Relaxed structures: Mg3BN3

In Mg3BN3, one Mg atom in 24 (3-fold site) was replaced by V, Se or Nb. All runs used one cell of 56 atoms, in which the atoms and the lattice relaxed.

Mg3BN3 (P63/mmc), relaxed in PBE0:
{"group": "P6_3/mmc", "cell": {"a": 3.533, "c": 16.02}, "sites": [["B", "2a", 0, 0, 0], ["Mg", "2b", 0, 0, 0.25], ["Mg", "4f", "1/3", "2/3", 0.6229], ["N", "2d", "1/3", "2/3", 0.75], ["N", "4e", 0, 0, 0.0834]]}

V substituting for Mg (3-fold site) in Mg3BN3 (P63/mmc), 1 in 24, spin-polarized, relaxed in r2SCAN:
{"group": "P-6m2", "cell": {"a": 7.044, "c": 16.108}, "sites": [["B", "2g", 0, 0, 0.2597], ["B", "6n", 0.0001, 0.5, 0.2483], ["Mg", "1b", 0, 0, 0.5], ["Mg", "2h", "1/3", "2/3", 0.372], ["Mg", "2i", "2/3", "1/3", 0.1274], ["Mg", "3j", 0.5003, 0.0007, 0], ["Mg", "3k", 0.0003, 0.5002, 0.5], ["Mg", "6n", 0.162, 0.324, 0.1297], ["Mg", "6n", 0.3366, 0.1683, 0.3736], ["N", "1d", "1/3", "2/3", 0.5], ["N", "1e", "2/3", "1/3", 0], ["N", "2g", 0, 0, 0.1767], ["N", "2g", 0, 0, 0.3425], ["N", "3j", 0.163, 0.326, 0], ["N", "3k", 0.3362, 0.1681, 0.5], ["N", "6n", 0.0002, 0.5001, 0.3315], ["N", "6n", 0.0005, 0.5003, 0.165], ["V", "1a", 0, 0, 0]]}

V substituting for Mg (3-fold site) in Mg3BN3 (P63/mmc), 1 in 24, spin-polarized, relaxed in PBEsol:
{"group": "P-6m2", "cell": {"a": 7.044, "c": 16.114}, "sites": [["B", "2g", 0, 0, 0.2598], ["B", "6n", 0.0001, 0.5001, 0.2478], ["Mg", "1b", 0, 0, 0.5], ["Mg", "2h", "1/3", "2/3", 0.3718], ["Mg", "2i", "2/3", "1/3", 0.1276], ["Mg", "3j", 0.5005, 0.001, 0], ["Mg", "3k", 0.0004, 0.5002, 0.5], ["Mg", "6n", 0.1617, 0.3234, 0.1302], ["Mg", "6n", 0.337, 0.1685, 0.3734], ["N", "1d", "1/3", "2/3", 0.5], ["N", "1e", "2/3", "1/3", 0], ["N", "2g", 0, 0, 0.1764], ["N", "2g", 0, 0, 0.343], ["N", "3j", 0.1606, 0.3213, 0], ["N", "3k", 0.3363, 0.1681, 0.5], ["N", "6n", 0.0002, 0.5001, 0.3313], ["N", "6n", 0.001, 0.5005, 0.164], ["V", "1a", 0, 0, 0]]}

V substituting for Mg (3-fold site) in Mg3BN3 (P63/mmc), 1 in 24, spin-polarized, relaxed in r2SCAN+rVV10:
{"group": "P-6m2", "cell": {"a": 7.028, "c": 16.087}, "sites": [["B", "2g", 0, 0, 0.2597], ["B", "6n", 0.0001, 0.5001, 0.2483], ["Mg", "1b", 0, 0, 0.5], ["Mg", "2h", "1/3", "2/3", 0.372], ["Mg", "2i", "2/3", "1/3", 0.1274], ["Mg", "3j", 0.5003, 0.0006, 0], ["Mg", "3k", 0.0004, 0.5002, 0.5], ["Mg", "6n", 0.162, 0.3241, 0.1296], ["Mg", "6n", 0.3366, 0.1683, 0.3736], ["N", "1d", "1/3", "2/3", 0.5], ["N", "1e", "2/3", "1/3", 0], ["N", "2g", 0, 0, 0.1766], ["N", "2g", 0, 0, 0.3426], ["N", "3j", 0.163, 0.3261, 0], ["N", "3k", 0.3362, 0.1681, 0.5], ["N", "6n", 0.0002, 0.5001, 0.3316], ["N", "6n", 0.0006, 0.5003, 0.1648], ["V", "1a", 0, 0, 0]]}

V substituting for Mg (3-fold site) in Mg3BN3 (P63/mmc), 1 in 24, spin-polarized, relaxed in PBE0:
{"group": "P-6m2", "cell": {"a": 7.035, "c": 16.15}, "sites": [["B", "2g", 0, 0, 0.2603], ["B", "6n", 0.5001, 0.0001, 0.2486], ["Mg", "1b", 0, 0, 0.5], ["Mg", "2h", "1/3", "2/3", 0.3724], ["Mg", "2i", "2/3", "1/3", 0.127], ["Mg", "3j", 0.0001, 0.5001, 0], ["Mg", "3k", 0.0004, 0.5002, 0.5], ["Mg", "6n", 0.1618, 0.3236, 0.129], ["Mg", "6n", 0.3367, 0.1684, 0.3741], ["N", "1d", "1/3", "2/3", 0.5], ["N", "1e", "2/3", "1/3", 0], ["N", "2g", 0, 0, 0.178], ["N", "2g", 0, 0, 0.3427], ["N", "3j", 0.164, 0.328, 0], ["N", "3k", 0.3363, 0.1682, 0.5], ["N", "6n", 0.0001, 0.5001, 0.3314], ["N", "6n", 0.0002, 0.5001, 0.1657], ["V", "1a", 0, 0, 0]]}

V substituting for Mg (3-fold site) in Mg3BN3 (P63/mmc), 1 in 24, spin-polarized, relaxed in HSE06:
{"group": "P-6m2", "cell": {"a": 7.036, "c": 16.147}, "sites": [["B", "2g", 0, 0, 0.2603], ["B", "6n", 0.5001, 0.0001, 0.2486], ["Mg", "1b", 0, 0, 0.5], ["Mg", "2h", "1/3", "2/3", 0.3724], ["Mg", "2i", "2/3", "1/3", 0.127], ["Mg", "3j", 0.0001, 0.5001, 0], ["Mg", "3k", 0.0004, 0.5002, 0.5], ["Mg", "6n", 0.1618, 0.3236, 0.129], ["Mg", "6n", 0.3367, 0.1684, 0.3741], ["N", "1d", "1/3", "2/3", 0.5], ["N", "1e", "2/3", "1/3", 0], ["N", "2g", 0, 0, 0.1779], ["N", "2g", 0, 0, 0.3427], ["N", "3j", 0.1639, 0.3279, 0], ["N", "3k", 0.3363, 0.1682, 0.5], ["N", "6n", 0.0002, 0.5001, 0.3314], ["N", "6n", 0.0003, 0.5001, 0.1657], ["V", "1a", 0, 0, 0]]}

Se substituting for Mg (3-fold site) in Mg3BN3 (P63/mmc), 1 in 24, relaxed in r2SCAN:
{"group": "P-6m2", "cell": {"a": 7.066, "c": 16.178}, "sites": [["B", "2g", 0, 0, 0.2665], ["B", "6n", 0.5004, 0.0009, 0.248], ["Mg", "1b", 0, 0, 0.5], ["Mg", "2h", "1/3", "2/3", 0.3719], ["Mg", "2i", "2/3", "1/3", 0.1282], ["Mg", "3j", 0.5017, 0.0034, 0], ["Mg", "3k", 0.0006, 0.5003, 0.5], ["Mg", "6n", 0.1599, 0.3197, 0.1295], ["Mg", "6n", 0.3385, 0.1693, 0.3745], ["N", "1d", "1/3", "2/3", 0.5], ["N", "1e", "2/3", "1/3", 0], ["N", "2g", 0, 0, 0.1843], ["N", "2g", 0, 0, 0.3487], ["N", "3j", 0.1744, 0.3488, 0], ["N", "3k", 0.3383, 0.1692, 0.5], ["N", "6n", 0.0003, 0.5001, 0.3309], ["N", "6n", 0.5006, 0.0012, 0.1649], ["Se", "1a", 0, 0, 0]]}

Se substituting for Mg (3-fold site) in Mg3BN3 (P63/mmc), 1 in 24, relaxed in PBEsol:
{"group": "P-6m2", "cell": {"a": 7.065, "c": 16.2}, "sites": [["B", "2g", 0, 0, 0.2663], ["B", "6n", 0.5004, 0.0009, 0.2479], ["Mg", "1b", 0, 0, 0.5], ["Mg", "2h", "1/3", "2/3", 0.3719], ["Mg", "2i", "2/3", "1/3", 0.1281], ["Mg", "3j", 0.5015, 0.003, 0], ["Mg", "3k", 0.0006, 0.5003, 0.5], ["Mg", "6n", 0.1599, 0.3197, 0.1295], ["Mg", "6n", 0.3389, 0.1694, 0.3744], ["N", "1d", "1/3", "2/3", 0.5], ["N", "1e", "2/3", "1/3", 0], ["N", "2g", 0, 0, 0.1838], ["N", "2g", 0, 0, 0.3489], ["N", "3j", 0.1734, 0.3468, 0], ["N", "3k", 0.3381, 0.169, 0.5], ["N", "6n", 0.0003, 0.5002, 0.3311], ["N", "6n", 0.5005, 0.0009, 0.1645], ["Se", "1a", 0, 0, 0]]}

Se substituting for Mg (3-fold site) in Mg3BN3 (P63/mmc), 1 in 24, relaxed in r2SCAN+rVV10:
{"group": "P-6m2", "cell": {"a": 7.05, "c": 16.158}, "sites": [["B", "2g", 0, 0, 0.2666], ["B", "6n", 0.5004, 0.0008, 0.2479], ["Mg", "1b", 0, 0, 0.5], ["Mg", "2h", "1/3", "2/3", 0.3719], ["Mg", "2i", "2/3", "1/3", 0.1282], ["Mg", "3j", 0.5017, 0.0033, 0], ["Mg", "3k", 0.0006, 0.5003, 0.5], ["Mg", "6n", 0.1598, 0.3197, 0.1294], ["Mg", "6n", 0.3387, 0.1693, 0.3745], ["N", "1d", "1/3", "2/3", 0.5], ["N", "1e", "2/3", "1/3", 0], ["N", "2g", 0, 0, 0.1843], ["N", "2g", 0, 0, 0.3489], ["N", "3j", 0.1744, 0.3488, 0], ["N", "3k", 0.3383, 0.1692, 0.5], ["N", "6n", 0.0003, 0.5001, 0.3309], ["N", "6n", 0.5005, 0.001, 0.1647], ["Se", "1a", 0, 0, 0]]}

Se substituting for Mg (3-fold site) in Mg3BN3 (P63/mmc), 1 in 24, relaxed in PBE0:
{"group": "P-6m2", "cell": {"a": 7.059, "c": 16.193}, "sites": [["B", "2g", 0, 0, 0.2659], ["B", "6n", 0.5005, 0.0009, 0.2482], ["Mg", "1b", 0, 0, 0.5], ["Mg", "2h", "1/3", "2/3", 0.3721], ["Mg", "2i", "2/3", "1/3", 0.1279], ["Mg", "3j", 0.5012, 0.0024, 0], ["Mg", "3k", 0.0006, 0.5003, 0.5], ["Mg", "6n", 0.1601, 0.3202, 0.1293], ["Mg", "6n", 0.3384, 0.1692, 0.3747], ["N", "1d", "1/3", "2/3", 0.5], ["N", "1e", "2/3", "1/3", 0], ["N", "2g", 0, 0, 0.1839], ["N", "2g", 0, 0, 0.3479], ["N", "3j", 0.1728, 0.3456, 0], ["N", "3k", 0.3381, 0.1691, 0.5], ["N", "6n", 0.0002, 0.5001, 0.3308], ["N", "6n", 0.5006, 0.0012, 0.1653], ["Se", "1a", 0, 0, 0]]}

Se substituting for Mg (3-fold site) in Mg3BN3 (P63/mmc), 1 in 24, relaxed in HSE06:
{"group": "P-6m2", "cell": {"a": 7.061, "c": 16.19}, "sites": [["B", "2g", 0, 0, 0.2659], ["B", "6n", 0.5005, 0.0009, 0.2482], ["Mg", "1b", 0, 0, 0.5], ["Mg", "2h", "1/3", "2/3", 0.3721], ["Mg", "2i", "2/3", "1/3", 0.1279], ["Mg", "3j", 0.5012, 0.0025, 0], ["Mg", "3k", 0.0006, 0.5003, 0.5], ["Mg", "6n", 0.1601, 0.3201, 0.1293], ["Mg", "6n", 0.3384, 0.1692, 0.3747], ["N", "1d", "1/3", "2/3", 0.5], ["N", "1e", "2/3", "1/3", 0], ["N", "2g", 0, 0, 0.1839], ["N", "2g", 0, 0, 0.3479], ["N", "3j", 0.1728, 0.3456, 0], ["N", "3k", 0.3381, 0.169, 0.5], ["N", "6n", 0.0002, 0.5001, 0.3308], ["N", "6n", 0.5006, 0.0012, 0.1653], ["Se", "1a", 0, 0, 0]]}

Nb substituting for Mg (3-fold site) in Mg3BN3 (P63/mmc), 1 in 24, spin-polarized, relaxed in r2SCAN:
{"group": "P-6m2", "cell": {"a": 7.143, "c": 15.74}, "sites": [["B", "2g", 0, 0, 0.2409], ["B", "6n", 0.5002, 0.0003, 0.2493], ["Mg", "1b", 0, 0, 0.5], ["Mg", "2h", "1/3", "2/3", 0.3716], ["Mg", "2i", "2/3", "1/3", 0.1297], ["Mg", "3j", 0.5023, 0.0045, 0], ["Mg", "3k", 0.5001, 0.0003, 0.5], ["Mg", "6n", 0.1698, 0.3396, 0.1309], ["Mg", "6n", 0.331, 0.1655, 0.3705], ["N", "1d", "1/3", "2/3", 0.5], ["N", "1e", "2/3", "1/3", 0], ["N", "2g", 0, 0, 0.1548], ["N", "2g", 0, 0, 0.3261], ["N", "3j", 0.1686, 0.3373, 0], ["N", "3k", 0.3313, 0.1657, 0.5], ["N", "6n", 0.5001, 0.0001, 0.1637], ["N", "6n", 0.5001, 0.0003, 0.3341], ["Nb", "1a", 0, 0, 0]]}

Nb substituting for Mg (3-fold site) in Mg3BN3 (P63/mmc), 1 in 24, spin-polarized, relaxed in PBEsol:
{"group": "P-6m2", "cell": {"a": 7.144, "c": 15.71}, "sites": [["B", "2g", 0, 0, 0.2383], ["B", "6n", 0.5003, 0.0007, 0.249], ["Mg", "1b", 0, 0, 0.5], ["Mg", "2h", "1/3", "2/3", 0.3713], ["Mg", "2i", "2/3", "1/3", 0.1299], ["Mg", "3j", 0.5025, 0.005, 0], ["Mg", "3k", 0.5002, 0.0004, 0.5], ["Mg", "6n", 0.1699, 0.3399, 0.1312], ["Mg", "6n", 0.33, 0.165, 0.37], ["N", "1d", "1/3", "2/3", 0.5], ["N", "1e", "2/3", "1/3", 0], ["N", "2g", 0, 0, 0.1514], ["N", "2g", 0, 0, 0.3244], ["N", "3j", 0.1669, 0.3338, 0], ["N", "3k", 0.331, 0.1655, 0.5], ["N", "6n", 0.5001, 0.0001, 0.1628], ["N", "6n", 0.5002, 0.0004, 0.3343], ["Nb", "1a", 0, 0, 0]]}

Nb substituting for Mg (3-fold site) in Mg3BN3 (P63/mmc), 1 in 24, spin-polarized, relaxed in r2SCAN+rVV10:
{"group": "P-6m2", "cell": {"a": 7.127, "c": 15.718}, "sites": [["B", "2g", 0, 0, 0.2407], ["B", "6n", 0.5002, 0.0004, 0.2493], ["Mg", "1b", 0, 0, 0.5], ["Mg", "2h", "1/3", "2/3", 0.3716], ["Mg", "2i", "2/3", "1/3", 0.1297], ["Mg", "3j", 0.5023, 0.0045, 0], ["Mg", "3k", 0.5001, 0.0003, 0.5], ["Mg", "6n", 0.1699, 0.3397, 0.1309], ["Mg", "6n", 0.3309, 0.1654, 0.3705], ["N", "1d", "1/3", "2/3", 0.5], ["N", "1e", "2/3", "1/3", 0], ["N", "2g", 0, 0, 0.1545], ["N", "2g", 0, 0, 0.3262], ["N", "3j", 0.1687, 0.3375, 0], ["N", "3k", 0.3313, 0.1657, 0.5], ["N", "6n", 0.5001, 0.0002, 0.1636], ["N", "6n", 0.5002, 0.0003, 0.3342], ["Nb", "1a", 0, 0, 0]]}

Nb substituting for Mg (3-fold site) in Mg3BN3 (P63/mmc), 1 in 24, spin-polarized, relaxed in PBE0:
{"group": "P-6m2", "cell": {"a": 7.137, "c": 15.756}, "sites": [["B", "2g", 0, 0, 0.2408], ["B", "6n", 0.5001, 0.0002, 0.2495], ["Mg", "1b", 0, 0, 0.5], ["Mg", "2h", "1/3", "2/3", 0.3719], ["Mg", "2i", "2/3", "1/3", 0.1295], ["Mg", "3j", 0.5022, 0.0044, 0], ["Mg", "3k", 0.5001, 0.0002, 0.5], ["Mg", "6n", 0.17, 0.3399, 0.1306], ["Mg", "6n", 0.331, 0.1655, 0.3708], ["N", "1d", "1/3", "2/3", 0.5], ["N", "1e", "2/3", "1/3", 0], ["N", "2g", 0, 0, 0.1551], ["N", "2g", 0, 0, 0.3257], ["N", "3j", 0.1684, 0.3368, 0], ["N", "3k", 0.3312, 0.1656, 0.5], ["N", "6n", 0.5, 0, 0.1642], ["N", "6n", 0.5002, 0.0003, 0.334], ["Nb", "1a", 0, 0, 0]]}

Nb substituting for Mg (3-fold site) in Mg3BN3 (P63/mmc), 1 in 24, spin-polarized, relaxed in HSE06:
{"group": "P-6m2", "cell": {"a": 7.138, "c": 15.752}, "sites": [["B", "2g", 0, 0, 0.2407], ["B", "6n", 0.5001, 0.0002, 0.2495], ["Mg", "1b", 0, 0, 0.5], ["Mg", "2h", "1/3", "2/3", 0.3719], ["Mg", "2i", "2/3", "1/3", 0.1295], ["Mg", "3j", 0.5022, 0.0044, 0], ["Mg", "3k", 0.5001, 0.0002, 0.5], ["Mg", "6n", 0.17, 0.3399, 0.1306], ["Mg", "6n", 0.3309, 0.1655, 0.3707], ["N", "1d", "1/3", "2/3", 0.5], ["N", "1e", "2/3", "1/3", 0], ["N", "2g", 0, 0, 0.155], ["N", "2g", 0, 0, 0.3257], ["N", "3j", 0.1683, 0.3366, 0], ["N", "3k", 0.3312, 0.1656, 0.5], ["N", "6n", 0.5, 0, 0.1642], ["N", "6n", 0.5001, 0.0003, 0.334], ["Nb", "1a", 0, 0, 0]]}
